Relaxed structures: TiSnS4

In TiSnS4, every Ti atom was replaced by V, Nb or Hf. Each began in the structure of TiSnS4, and the atoms and the lattice relaxed within its symmetry.

HfSnS4 (P3m1), relaxed in PBE+D3(BJ) (VASP):
{"group": "P3m1", "cell": {"a": 3.631, "c": 11.678}, "sites": [["Hf", "1b", "1/3", "2/3", 0.3735], ["S", "1a", 0, 0, 0.004], ["S", "1a", 0, 0, 0.4968], ["S", "1b", "1/3", "2/3", 0.7489], ["S", "1c", "2/3", "1/3", 0.2504], ["Sn", "1c", "2/3", "1/3", 0.8764]]}

NbSnS4 (P3m1), held on the lattice of TiSnS4, relaxed in PBE+D3(BJ) (VASP):
{"group": "P3m1", "cell": {"a": 3.529, "c": 11.475}, "sites": [["Nb", "1b", "1/3", "2/3", 0.3733], ["S", "1a", 0, 0, 0.0094], ["S", "1a", 0, 0, 0.5004], ["S", "1b", "1/3", "2/3", 0.744], ["S", "1c", "2/3", "1/3", 0.2463], ["Sn", "1c", "2/3", "1/3", 0.8765]]}
